Relaxed structures: GaBPSb

In GaBPSb, one P atom in 6 (next to 1 B) was replaced by Si, Ge or Se. All runs used one cell of 24 atoms, in which the atoms and the lattice relaxed.

Si substituting for P (next to 1 B) in GaBPSb (Cm), 1 in 6, relaxed in r2SCAN:
24
Lattice="-0.0002 -7.4477 -0.0003 2.3156 3.7237 -6.2299 7.7008 1.8623 6.088" pbc="T T T"
B 2.39 0 -6.108
Si 2.346 -3.724 -4.214
P 2.344 -0.001 -4.138
Ga 1.347 -1.889 -3.181
Ga 4.533 0.001 -3.219
Ga 1.354 1.888 -3.182
Ga 4.506 3.722 -3.239
Sb 7.943 -1.864 -1.048
Sb 7.953 1.865 -1.004
P 4.169 -3.723 -0.722
P 4.168 -0.001 -0.727
Sb 1.228 -5.593 -0.587
Sb 1.232 -1.854 -0.58
Ga 6.394 -3.717 -0.158
Ga 6.4 -0.006 -0.163
B 0.046 0 0.021
B 3.41 -5.58 0.167
B 3.42 -1.867 0.176
P 3.508 -5.591 2.211
P 3.533 -1.856 2.231
Sb 6.514 -3.736 2.352
Sb 6.498 0.012 2.35
B 5.328 -5.576 2.94
B 5.371 -1.871 2.967

Si substituting for P (next to 1 B) in GaBPSb (Cm), 1 in 6, relaxed in PBEsol:
24
Lattice="-0.0001 -7.3922 -0.0002 2.3152 3.696 -6.2045 7.6665 1.8482 6.0507" pbc="T T T"
B 2.383 0 -6.087
Si 2.347 -3.696 -4.217
P 2.343 -0.001 -4.128
Ga 1.356 -1.879 -3.159
Ga 4.523 0.001 -3.206
Ga 1.363 1.878 -3.161
Ga 4.496 3.694 -3.225
Sb 7.92 -1.851 -1.063
Sb 7.935 1.851 -1.012
P 4.128 -3.695 -0.719
P 4.13 0 -0.722
Sb 1.224 -5.549 -0.576
Sb 1.229 -1.842 -0.568
Ga 6.36 -3.689 -0.17
Ga 6.369 -0.007 -0.174
B 0.039 0 0
B 3.4 -5.54 0.165
B 3.411 -1.852 0.177
P 3.5 -5.55 2.193
P 3.528 -1.841 2.217
Sb 6.496 -3.708 2.338
Sb 6.478 0.012 2.337
B 5.309 -5.535 2.916
B 5.355 -1.858 2.948

Ge substituting for P (next to 1 B) in GaBPSb (Cm), 1 in 6, relaxed in r2SCAN:
24
Lattice="0.0002 -7.4568 -0.0005 2.3201 3.7279 -6.2476 7.7091 1.8643 6.1026" pbc="T T T"
B 2.393 0 -6.128
Ge 2.349 -3.729 -4.213
P 2.352 -0.002 -4.156
Ga 1.33 -1.867 -3.18
Ga 4.541 0.001 -3.228
Ga 1.338 1.863 -3.181
Ga 4.537 3.725 -3.231
Sb 7.951 -1.866 -1.064
Sb 7.962 1.867 -1.01
P 4.182 -3.727 -0.717
P 4.178 -0.001 -0.728
Sb 1.231 -5.598 -0.59
Sb 1.235 -1.857 -0.582
Ga 6.412 -3.72 -0.159
Ga 6.415 -0.008 -0.168
B 0.046 0.001 -0.009
B 3.414 -5.589 0.167
B 3.426 -1.867 0.178
P 3.51 -5.596 2.213
P 3.541 -1.86 2.238
Sb 6.496 0.015 2.349
Sb 6.517 -3.742 2.353
B 5.329 -5.582 2.94
B 5.382 -1.875 2.975

Ge substituting for P (next to 1 B) in GaBPSb (Cm), 1 in 6, relaxed in PBEsol:
24
Lattice="0.0003 -7.401 -0.0003 2.3204 3.7002 -6.2236 7.6741 1.8502 6.0656" pbc="T T T"
B 2.387 0 -6.11
Ge 2.348 -3.7 -4.216
P 2.353 -0.001 -4.148
Ga 1.337 -1.853 -3.159
Ga 4.531 0.001 -3.216
Ga 1.347 1.851 -3.16
Ga 4.526 3.697 -3.217
Sb 7.928 -1.853 -1.081
Sb 7.944 1.853 -1.02
P 4.142 -3.699 -0.712
P 4.14 -0.001 -0.723
Sb 1.229 -5.555 -0.58
Sb 1.234 -1.845 -0.571
Ga 6.379 -3.692 -0.171
Ga 6.384 -0.009 -0.18
B 0.041 0 -0.029
B 3.405 -5.549 0.165
B 3.418 -1.852 0.178
P 3.5 -5.555 2.196
P 3.536 -1.846 2.224
Sb 6.498 -3.715 2.339
Sb 6.475 0.015 2.335
B 5.309 -5.54 2.915
B 5.365 -1.861 2.955

Se substituting for P (next to 1 B) in GaBPSb (Cm), 1 in 6, relaxed in r2SCAN:
24
Lattice="0.0004 -7.5928 -0.0006 2.3088 3.7958 -6.2627 7.6044 1.8982 6.092" pbc="T T T"
B 2.359 0 -6.181
Se 2.332 -3.797 -4.168
P 2.382 0 -4.206
Ga 1.264 -1.767 -3.157
Ga 4.551 0.001 -3.203
Ga 1.257 1.767 -3.164
Ga 4.688 3.795 -3.104
Sb 7.794 -1.9 -1.074
Sb 7.826 1.899 -1.049
P 4.078 -3.8 -0.713
P 4.099 0 -0.717
Sb 1.222 -5.693 -0.557
Sb 1.228 -1.901 -0.55
Ga 6.349 -3.804 -0.252
Ga 6.362 0.006 -0.245
B 0.039 -0.002 -0.022
B 3.41 -1.858 0.174
B 3.4 1.858 0.165
P 3.474 -5.69 2.191
P 3.491 -1.902 2.203
Sb 6.373 -3.798 2.266
Sb 6.378 0.003 2.271
B 5.309 -5.694 2.935
B 5.33 -1.897 2.957

Se substituting for P (next to 1 B) in GaBPSb (Cm), 1 in 6, relaxed in PBEsol:
24
Lattice="0.0012 -7.5345 -0.0006 2.3117 3.7664 -6.231 7.5711 1.8829 6.045" pbc="T T T"
B 2.356 0 -6.159
P 2.397 0 -4.199
Se 2.344 -3.768 -4.147
Ga 4.55 0.001 -3.183
Ga 1.274 -1.749 -3.141
Ga 1.27 1.748 -3.147
Ga 4.69 3.765 -3.08
Sb 7.783 -1.883 -1.086
Sb 7.811 1.881 -1.067
P 4.034 -3.77 -0.697
P 4.054 0 -0.719
Sb 1.214 -5.647 -0.546
Sb 1.22 -1.888 -0.54
Ga 6.317 -3.776 -0.281
Ga 6.322 0.005 -0.27
B 0.034 -0.002 -0.01
B 3.386 -5.672 0.166
B 3.395 -1.863 0.173
P 3.472 -5.64 2.177
Sb 6.357 -3.769 2.236
P 3.488 -1.895 2.186
Sb 6.357 0.003 2.244
B 5.298 -5.649 2.907
B 5.317 -1.885 2.924
